Computed properties of V3Mo2Rh (P4/mmm)

V3Mo2Rh was derived from Ta3Mo2Rh (P4/mmm) by replacing Ta by V.

r2SCAN: meta-GGA DFT (our DFT code), gave the structure
PBEsol: plane-wave DFT (our DFT code), relaxed for itself

Computing times, on virtual CPUs of a shared AMD EPYC server
Method | k-points | One run
r2SCAN (our DFT code) | 12×12×4 | 33 s on 1 CPU
PBEsol (our DFT code) | 12×12×4 | 32 s on 1 CPU
rSCAN (GPAW) | 12×12×4 | not given
HSE06 (our DFT code) | 10×10×3 | 33 s on 4 CPUs
HSEsol+SOC (our DFT code) | 10×10×3 | 1.7 min on 12 CPUs
One run is the wall time to compute the 6-atom cell from scratch, at fixed geometry with those k-points, plus any analysis of its bands, orbitals and charges, which differs between methods.

The plasma energy is the unscreened one, from the bands' slopes on the Fermi surface, which was sampled on a fine grid of its own, and not on the k-mesh. It is not the plasmon's energy, which is shifted by transitions between bands. Among metals that have been measured, Drude fits to optical data mostly come within 10% of such values for simple and noble metals. They are up to about 40% lower for transition metals and their compounds, and lower still for strongly correlated ones. The mean over directions is a root mean square. The resistivity is only the part that phonons cause in a perfect, ordered crystal, by the Boltzmann equation with harmonic phonons and no thermal expansion. In tests, half of 74 compounds measured 1.1 to 2 times r2SCAN's value, or 1.2 to 2.1 times PBEsol's, in part from their defects. A quarter measured more, carbides often several times as much, and a few about a third less than was computed. The mean over directions is the inverse of the mean conductivity, and is near a polycrystal's value.

The crystal is tetragonal (P4/mmm). Its primitive cell in extended XYZ format, in Å:
6
Lattice="3.0451 0 0 0 3.0451 0 0 0 9.1142" pbc="T T T"
Mo 1.523 1.523 1.548
Mo 1.523 1.523 7.566
Rh 1.523 1.523 4.557
V 0 0 0
V 0 0 2.991
V 0 0 6.123

Property | Method and value
Formation energy (eV/atom) | r2SCAN gives −0.222, PBEsol gives −0.197
Volume per atom (Å³) | r2SCAN gives 14.09, PBEsol gives 13.81
Resistivity from phonons at 300 K (mean over directions), in μΩ cm | r2SCAN gives 33.3, PBEsol gives 31.5
Drude plasma energy (mean over directions), in eV | r2SCAN gives 3.86, PBEsol gives 4.00

It has no band gap in r2SCAN. It has none in HSE06 or HSEsol+SOC either.

At 0 K, r2SCAN finds no imaginary vibration in a supercell of 192 atoms.